Triclinic Rb2Sb2OSe3 from first principles

This crystal was built from Rb2Sb2SSe3 (P1) by replacing S by O.

Method
r2SCAN: meta-GGA DFT (VASP), gave the structure
HSE06: hybrid DFT (VASP), at the r2SCAN geometry
PBEsol: plane-wave DFT (VASP), relaxed for itself

Computing times, on virtual CPUs of a shared Intel Xeon server
Method | k-points | One run
r2SCAN (VASP) | 4×4×4 | 3.8 min on 2 CPUs
PBEsol (VASP) | 4×4×4 | 3 min on 1 CPU
mTASK (VASP) | 4×4×4 | 5.1 min on 1 CPU
HSE06 (VASP) | 2×2×2 | 93 s on 4 CPUs
One run is the wall time to compute the 8-atom cell from scratch, at fixed geometry with those k-points, plus any analysis of its bands, orbitals and charges, which differs between methods.

An atom moved by 1.0 Å as the cell relaxed, so its bonds may not be those that it was built with. The cell's proportions changed by 34% as it relaxed. Spin-orbit coupling is left out of the properties listed below, though the crystal holds Sb.

Structure
The crystal is triclinic (P1). Its primitive cell in JSON:
{"lattice_angstrom": [[6.7627, -0.78, 0.349], [-1.4435, 6.7571, 0.4917], [-1.7457, -1.9004, 5.88]], "species": ["O", "Se", "Se", "Se", "Rb", "Rb", "Sb", "Sb"], "fractional": [[0.5018, 0.2128, 0.1128], [0.3585, 0.1548, 0.5753], [0.7618, 0.6655, 0.4489], [0.9676, 0.4341, 0.947], [0.0576, 0.9797, 0.0013], [0.2612, 0.6157, 0.5146], [0.6058, 0.4492, 0.9756], [0.6873, 0.2717, 0.4224]]}

Stability
At 0 K, PBEsol finds no imaginary vibration at the zone centre, though the machine-learned potential MACE-MPA-0 finds a vibration that is very soft or unstable.

Properties
Property | r2SCAN | HSE06 | PBEsol
Band gap (eV) | 2.27 | 2.80 | 1.87
Formation energy (eV/atom) | −1.002 | n/a | −0.857
Volume per atom (Å³) | 34.27 | n/a | 32.80
Mean static permittivity | n/a | n/a | 16.5
Bulk modulus (GPa) | 12 | n/a | 12

In r2SCAN the gap is indirect; the valence edge is mainly Se p; the conduction edge is mainly Sb p and Se p.